Trigonal Mn4FeGe3 from first principles

The starting structure is Materials Project mp-1222161.

Method
VASP relaxed the atoms and the lattice in PBE, with PBE PAW potentials (Mn_pv, Fe_pv, Ge_d), a 520 eV cutoff, Gaussian smearing of 0.1 eV and 4×4×5 k-points along the computed cell's own vectors. The spins are collinear and spin–orbit coupling is left out, so no moment has an orbital part. An atom's moment is the part within a sphere round it, so the atoms' moments needn't add up to the cell's. In a test, such moments on V to Ni lay typically 0.2 to 0.4 μB from measured ordered moments. In a test, a search of spin orders like the one below ended with antiparallel spins for three in four known antiferromagnets, and with parallel ones for seven in eight ferromagnets.

Computing times, on virtual CPUs of a shared Intel Xeon server
Method | k-points | Work | Runs | Total CPU time
PBE (VASP) | 4×4×5 | 1 cell of 16 atoms, relaxed | 4 | 6.6 h
A total includes any relaxation, mostly from another method's geometry, and further runs for band edges, spin states, other properties or references, whose cells and meshes can differ.

The PBE formation energy is against the pure elements, each relaxed by the same method, and has no fitted corrections. In a test on known compounds, such values lay typically 0.05 eV per atom from measured enthalpies, and over 0.18 in one case of ten. It doesn't show whether the crystal is stable against other compounds.

Structure
The crystal is trigonal, P-31m (No. 162), with a = 7.137 Å, c = 4.917 Å. These and the sites are of the conventional cell, and the computed one has 16 atoms.

Element | Site | Position | Spin moment in PBE (μB)
Mn | 2c | 1/3, 2/3, 0 | 2.40
Mn | 6k | 0, 0.2418, 0.2462 | 3.09
Fe | 2d | 1/3, 2/3, 1/2 | 1.77
Ge | 6k | 0, 0.6057, 0.2547 | −0.15

Results
Net spin moment of the 16-atom cell: PBE gives 26.14 μB
Formation energy: PBE gives −0.095 eV/atom
Volume: PBE gives 13.56 Å³ per atom

In PBE the state given has parallel spins, and no gap or one of under 0.1 eV. Its spins started with sizes of 4 μB on Mn and 3 μB on Fe. The crystal was first relaxed from a start with parallel spins, and two other patterns of signs were then tried at that geometry. The first state is the one given. The nearest other had antiparallel spins that don't cancel, with a net moment of 19.35 μB for this cell, and lay 34 meV per atom of Fe or Mn above it. An order that wasn't tried may lie lower. The relaxation kept the symmetry of the atoms and their starting spins. Any distortions of under 0.02 Å were then averaged out.

Experiment
The measured saturation moment per atom is 1.312 μB (Gajić et al., n.d.; one of 2 reports; on samples of about this composition whose sites are disordered; it includes the orbital moment), while PBE gives 1.63 μB.